Relaxed structures: MgCd2ZnO4

Biaxial strain was applied to MgCd2ZnO4 in the (001) plane. Positive strain is tensile. Indices refer to the conventional cell of the ordered crystal (Amm2). On the tetragonal axes of the simpler crystal in which Mg and Zn aren't told apart, (001) is of the type {001}. The atoms and the rest of the lattice relaxed, so that the only stress is the imposed one.

MgCd2ZnO4 (Amm2), relaxed in PBEsol (Quantum ESPRESSO):
{"group": "Amm2", "cell": {"a": 3.37, "b": 6.722, "c": 9.791}, "sites": [["Cd", "4d", 0, 0.25, 0.7502], ["Mg", "2b", 0.5, 0, 0.5023], ["O", "2a", 0, 0, 0.1062], ["O", "2a", 0, 0, 0.6084], ["O", "4e", 0.5, 0.2484, 0.3924], ["Zn", "2b", 0.5, 0, 0.998]]}

MgCd2ZnO4 (Amm2), -1.2% biaxial strain in the (001) plane, relaxed in PBEsol (Quantum ESPRESSO):
{"group": "Amm2", "cell": {"a": 3.33, "b": 6.642, "c": 9.969}, "sites": [["Cd", "4d", 0, 0.2499, 0.2502], ["Mg", "2b", 0.5, 0, 0.5023], ["O", "2a", 0, 0, 0.1066], ["O", "2a", 0, 0, 0.6088], ["O", "4e", 0.5, 0.2483, 0.392], ["Zn", "2b", 0.5, 0, 0.998]]}

MgCd2ZnO4 (Amm2), -2.4% biaxial strain in the (001) plane, relaxed in PBEsol (Quantum ESPRESSO):
{"group": "Amm2", "cell": {"a": 3.289, "b": 6.561, "c": 10.14}, "sites": [["Cd", "4d", 0, 0.25, 0.7501], ["Mg", "2b", 0.5, 0, 0.5022], ["O", "2a", 0, 0, 0.107], ["O", "2a", 0, 0, 0.6091], ["O", "4e", 0.5, 0.2482, 0.3916], ["Zn", "2b", 0.5, 0, 0.9981]]}

MgCd2ZnO4 (Amm2), -3.6% biaxial strain in the (001) plane, relaxed in PBEsol (Quantum ESPRESSO):
{"group": "Amm2", "cell": {"a": 3.249, "b": 6.48, "c": 10.305}, "sites": [["Cd", "4d", 0, 0.25, 0.7501], ["Mg", "2b", 0.5, 0, 0.5022], ["O", "2a", 0, 0, 0.1074], ["O", "2a", 0, 0, 0.6094], ["O", "4e", 0.5, 0.2481, 0.3913], ["Zn", "2b", 0.5, 0, 0.9981]]}

MgCd2ZnO4 (Amm2), -3.6% biaxial strain in the (001) plane, other dimensions held, relaxed in PBEsol (Quantum ESPRESSO):
{"group": "Amm2", "cell": {"a": 3.249, "b": 6.48, "c": 9.791}, "sites": [["Cd", "4d", 0, 0.2496, 0.2502], ["Mg", "2b", 0.5, 0, 0.5026], ["O", "2a", 0, 0, 0.1059], ["O", "2a", 0, 0, 0.6083], ["O", "4e", 0.5, 0.2472, 0.3926], ["Zn", "2b", 0.5, 0, 0.9976]]}
